Crystal record: Ti4Mn2Rh4Au2AlGa3 (Fmm2)

This crystal was derived from Ti2MnRh2CuGa2 (P-4m2) by replacing Cu by Au, then replacing 25% of the Ga by Al in an ordered pattern.

How was it computed?
The geometry is from r2SCAN (our DFT code, 500 eV cutoff) under symmetry constraints. Values from the hybrid HSE06 (our DFT code) and PBEsol (our DFT code) follow a separate relaxation.

Computing times, on virtual CPUs of a shared AMD EPYC server
Method | k-points | One run
r2SCAN (our DFT code) | 6×6×6 | 2.4 min on 2 CPUs
r2SCAN (VASP) | 6×6×6 | not given
PBEsol (our DFT code) | 6×6×6 | 2.6 min on 1 CPU
r2SCAN+rVV10 (our DFT code) | 6×6×6 | 95 s on 2 CPUs
HSE06 (our DFT code) | 6×6×6 | 2 min on 12 CPUs
One run is the wall time to compute the 16-atom cell from scratch, at fixed geometry with those k-points, plus any analysis of its bands, orbitals and charges, which differs between methods.

The properties listed below are for a state with no moment on Mn. The formation energy's elemental references include antiferromagnetic fcc Mn. HSE06 tends to make a metal's bands too wide and its moments too large, so a GGA is often nearer to measurement. The density of states is a broadened average over interpolated bands, and can be 20% or more from the value at the Fermi level itself.

Where are the atoms?
data_Ti4Mn2Rh4Au2AlGa3
_symmetry_space_group_name_H-M 'Fmm2'
_symmetry_Int_Tables_number 42
_cell_length_a 8.45
_cell_length_b 8.464
_cell_length_c 12.684
_cell_angle_alpha 90
_cell_angle_beta 90
_cell_angle_gamma 90
loop_
_atom_site_label
_atom_site_fract_x
_atom_site_fract_y
_atom_site_fract_z
Ti1 0 0 0.6351
Ti2 0 0 0.1351
Ti3 0.25 0.25 0.365
Mn1 0 0.25 0.25
Au1 0.2486 0 0.4993
Al1 0 0 0.3694
Ga1 0 0 0.8669
Ga2 0.25 0.25 0.1329
Rh1 0.2476 0 0.2508
Rh2 0 0.2495 0.4989

What does the calculation predict?
Method | Formation energy (eV/atom) | Volume per atom (Å³) | Density of states within 0.4 eV of E_F (states/eV per atom)
r2SCAN | −0.621 | 14.18 | 0.39
HSE06 | −0.578 | 14.11 | 0.27
PBEsol | −0.635 | 13.96 | 0.48

It has no band gap in r2SCAN, and the states at the Fermi level are mainly Ti d and Rh d. It has none in HSE06 either.

What is known of its stability?
At 0 K, the machine-learned potential PET-OMat-S finds no imaginary vibration in a supercell of 64 atoms.